Relaxed structures: Rb2PdF5

Hydrostatic pressure was applied to Rb2PdF5. The atoms and the lattice relaxed at each pressure.

Rb2PdF5 (P4/mmm), relaxed in LDA (GPAW):
{"group": "P4/mmm", "cell": {"a": 5.79, "c": 4.15}, "sites": [["F", "1b", 0, 0, 0.5], ["F", "4j", 0.2363, 0.2363, 0], ["Pd", "1a", 0, 0, 0], ["Rb", "2e", 0, 0.5, 0.5]]}

Rb2PdF5 (P4/mmm), relaxed in SOGGA (VASP):
{"group": "P4/mmm", "cell": {"a": 6.017, "c": 4.208}, "sites": [["F", "1b", 0, 0, 0.5], ["F", "4j", 0.2297, 0.2297, 0], ["Pd", "1a", 0, 0, 0], ["Rb", "2e", 0, 0.5, 0.5]]}

Rb2PdF5 (P4/mmm), relaxed in HSE12s (our DFT code):
{"group": "P4/mmm", "cell": {"a": 6.143, "c": 4.195}, "sites": [["F", "1b", 0, 0, 0.5], ["F", "4j", 0.2225, 0.2225, 0], ["Pd", "1a", 0, 0, 0], ["Rb", "2e", 0, 0.5, 0.5]]}

Rb2PdF5 (P4/mmm), at 2.5 GPa, relaxed in r2SCAN (our DFT code):
{"group": "P4/mmm", "cell": {"a": 5.795, "c": 4.185}, "sites": [["F", "1b", 0, 0, 0.5], ["F", "4j", 0.2384, 0.2384, 0], ["Pd", "1a", 0, 0, 0], ["Rb", "2e", 0, 0.5, 0.5]]}

Rb2PdF5 (P4/mmm), at 2.5 GPa, relaxed in PBEsol (our DFT code):
{"group": "P4/mmm", "cell": {"a": 5.778, "c": 4.176}, "sites": [["F", "1b", 0, 0, 0.5], ["F", "4j", 0.2386, 0.2386, 0], ["Pd", "1a", 0, 0, 0], ["Rb", "2e", 0, 0.5, 0.5]]}

Rb2PdF5 (P4/mmm), at 2.5 GPa, relaxed in SOGGA (VASP):
{"group": "P4/mmm", "cell": {"a": 5.759, "c": 4.169}, "sites": [["F", "1b", 0, 0, 0.5], ["F", "4j", 0.2392, 0.2392, 0], ["Pd", "1a", 0, 0, 0], ["Rb", "2e", 0, 0.5, 0.5]]}

Rb2PdF5 (P4/mmm), at 2.5 GPa, relaxed in HSE06 (our DFT code):
{"group": "P4/mmm", "cell": {"a": 5.89, "c": 4.185}, "sites": [["F", "1b", 0, 0, 0.5], ["F", "4j", 0.233, 0.233, 0], ["Pd", "1a", 0, 0, 0], ["Rb", "2e", 0, 0.5, 0.5]]}

Rb2PdF5 (P4/mmm), at 2.5 GPa, relaxed in HSE12s (our DFT code):
{"group": "P4/mmm", "cell": {"a": 5.868, "c": 4.157}, "sites": [["F", "1b", 0, 0, 0.5], ["F", "4j", 0.2322, 0.2322, 0], ["Pd", "1a", 0, 0, 0], ["Rb", "2e", 0, 0.5, 0.5]]}

Rb2PdF5 (P4/mmm), at 5 GPa, relaxed in r2SCAN (our DFT code):
{"group": "P4/mmm", "cell": {"a": 5.632, "c": 4.157}, "sites": [["F", "1b", 0, 0, 0.5], ["F", "4j", 0.2446, 0.2446, 0], ["Pd", "1a", 0, 0, 0], ["Rb", "2e", 0, 0.5, 0.5]]}

Rb2PdF5 (P4/mmm), at 5 GPa, relaxed in PBEsol (our DFT code):
{"group": "P4/mmm", "cell": {"a": 5.608, "c": 4.146}, "sites": [["F", "1b", 0, 0, 0.5], ["F", "4j", 0.2452, 0.2452, 0], ["Pd", "1a", 0, 0, 0], ["Rb", "2e", 0, 0.5, 0.5]]}

Rb2PdF5 (P4/mmm), at 5 GPa, relaxed in SOGGA (VASP):
{"group": "P4/mmm", "cell": {"a": 5.595, "c": 4.14}, "sites": [["F", "1b", 0, 0, 0.5], ["F", "4j", 0.2457, 0.2457, 0], ["Pd", "1a", 0, 0, 0], ["Rb", "2e", 0, 0.5, 0.5]]}

Rb2PdF5 (P4/mmm), at 5 GPa, relaxed in HSE06 (our DFT code):
{"group": "P4/mmm", "cell": {"a": 5.706, "c": 4.156}, "sites": [["F", "1b", 0, 0, 0.5], ["F", "4j", 0.2399, 0.2399, 0], ["Pd", "1a", 0, 0, 0], ["Rb", "2e", 0, 0.5, 0.5]]}

Rb2PdF5 (P4/mmm), at 5 GPa, relaxed in HSE12s (our DFT code):
{"group": "P4/mmm", "cell": {"a": 5.688, "c": 4.13}, "sites": [["F", "1b", 0, 0, 0.5], ["F", "4j", 0.2389, 0.2389, 0], ["Pd", "1a", 0, 0, 0], ["Rb", "2e", 0, 0.5, 0.5]]}

Rb2PdF5 (P4/mmm), at 7.5 GPa, relaxed in r2SCAN (our DFT code):
{"group": "P4/mmm", "cell": {"a": 5.515, "c": 4.133}, "sites": [["F", "1b", 0, 0, 0.5], ["F", "4j", 0.2493, 0.2493, 0], ["Pd", "1a", 0, 0, 0], ["Rb", "2e", 0, 0.5, 0.5]]}

Rb2PdF5 (P4/mmm), at 7.5 GPa, relaxed in PBEsol (our DFT code):
{"group": "P4/mmm", "cell": {"a": 5.487, "c": 4.121}, "sites": [["F", "1b", 0, 0, 0.5], ["F", "4j", 0.25, 0.25, 0], ["Pd", "1a", 0, 0, 0], ["Rb", "2e", 0, 0.5, 0.5]]}

Rb2PdF5 (P4/mmm), at 7.5 GPa, relaxed in LDA (GPAW):
{"group": "P4/mmm", "cell": {"a": 5.364, "c": 4.079}, "sites": [["F", "1b", 0, 0, 0.5], ["F", "4j", 0.2534, 0.2534, 0], ["Pd", "1a", 0, 0, 0], ["Rb", "2e", 0, 0.5, 0.5]]}

Rb2PdF5 (P4/mmm), at 7.5 GPa, relaxed in SOGGA (VASP):
{"group": "P4/mmm", "cell": {"a": 5.476, "c": 4.115}, "sites": [["F", "1b", 0, 0, 0.5], ["F", "4j", 0.2504, 0.2504, 0], ["Pd", "1a", 0, 0, 0], ["Rb", "2e", 0, 0.5, 0.5]]}

Rb2PdF5 (P4/mmm), at 7.5 GPa, relaxed in HSE06 (our DFT code):
{"group": "P4/mmm", "cell": {"a": 5.573, "c": 4.131}, "sites": [["F", "1b", 0, 0, 0.5], ["F", "4j", 0.245, 0.245, 0], ["Pd", "1a", 0, 0, 0], ["Rb", "2e", 0, 0.5, 0.5]]}

Rb2PdF5 (P4/mmm), at 7.5 GPa, relaxed in HSE12s (our DFT code):
{"group": "P4/mmm", "cell": {"a": 5.557, "c": 4.107}, "sites": [["F", "1b", 0, 0, 0.5], ["F", "4j", 0.244, 0.244, 0], ["Pd", "1a", 0, 0, 0], ["Rb", "2e", 0, 0.5, 0.5]]}
